Computed properties of LaAu3Al7 (R-3c)

LaAu3Al7 was derived from LuAu3Al7 (R-3c) by replacing Lu by La.

How was it computed?
The DFT code relaxed the cell in PBE, with the DFT code's soft PAW datasets, plane waves to 420 eV, Gaussian smearing of 0.1 eV. A copy was also relaxed with the machine-learned potential MACE-MPA-0.

Computing times, on virtual CPUs of a shared Intel Xeon (Granite Rapids) server
Method | k-points | One run
PBE | 5×5×5 | 2.6 min on 1 CPU
r2SCAN | 5×5×5 | 85 s on 2 CPUs
MACE-MPA-0 | n/a | under 1 s on 1 CPU
One run is the wall time to compute the 22-atom cell from scratch, at fixed geometry with those k-points, plus any analysis of its bands, orbitals and charges, which differs between methods.

The density of states is a broadened average over interpolated bands, and can be 20% or more from the value at the Fermi level itself.

Where are the atoms?
{"space_group": "R-3c (No. 167, hexagonal axes)", "abc_angstrom": [8.198, 8.198, 21.342], "angles": [90, 90, 120], "sites": [["Al", "36f", 0.0105, 0.2048, 0.1367], ["Al", "6a", 0, 0, 0.25], ["La", "6b", 0, 0, 0], ["Au", "18e", 0, 0.3195, 0.25]]}

What is known of its stability?
At 0 K, MACE-MPA-0 finds no imaginary vibration at the zone centre.

What does the calculation predict?
Property | Method and value
Formation energy (eV/atom) | PBE gives −0.537, MACE-MPA-0 gives −0.520
Volume per atom (Å³) | PBE gives 18.82, MACE-MPA-0 gives 18.78
Bulk modulus (GPa) | MACE-MPA-0 gives 109
Density of states within 0.4 eV of E_F (states/eV per atom) | PBE gives 0.21

It has no band gap in PBE.